Relaxed structures: HfMoN2

One point defect at a time was put into HfMoN2: N vacancy (next to 2 Hf and 3 Mo); Mo vacancy. The perfect cell has 32 atoms. Its lattice was held, and the atoms relaxed.

A neutral N vacancy (next to 2 Hf and 3 Mo) in HfMoN2 (P-6m2), 32-atom cell, relaxed in PBEsol:
{"group": "P-6m2", "cell": {"a": 7.22, "c": 8.767}, "sites": [["Hf", "2g", 0, 0, 0.2503], ["Hf", "6n", 0.0001, 0.5001, 0.251], ["Mo", "1e", "2/3", "1/3", 0], ["Mo", "1f", "2/3", "1/3", 0.5], ["Mo", "3j", 0.1758, 0.3515, 0], ["Mo", "3k", 0.1663, 0.3326, 0.5], ["N", "1b", 0, 0, 0.5], ["N", "2i", "2/3", "1/3", 0.2499], ["N", "3j", 0.505, 0.01, 0], ["N", "3k", 0.5004, 0.0007, 0.5], ["N", "6n", 0.1658, 0.3317, 0.2484]]}

A neutral Mo vacancy in HfMoN2 (P-6m2), 32-atom cell, relaxed in PBEsol:
{"group": "P-6m2", "cell": {"a": 7.22, "c": 8.767}, "sites": [["Hf", "2h", "1/3", "2/3", 0.2518], ["Hf", "6n", 0.3274, 0.1637, 0.245], ["Mo", "1b", 0, 0, 0.5], ["Mo", "3j", 0.0115, 0.5058, 0], ["Mo", "3k", 0.5014, 0.0028, 0.5], ["N", "1c", "1/3", "2/3", 0], ["N", "1d", "1/3", "2/3", 0.5], ["N", "2g", 0, 0, 0.2451], ["N", "3j", 0.3904, 0.1952, 0], ["N", "3k", 0.3288, 0.1644, 0.5], ["N", "6n", 0.5017, 0.0033, 0.2495]]}
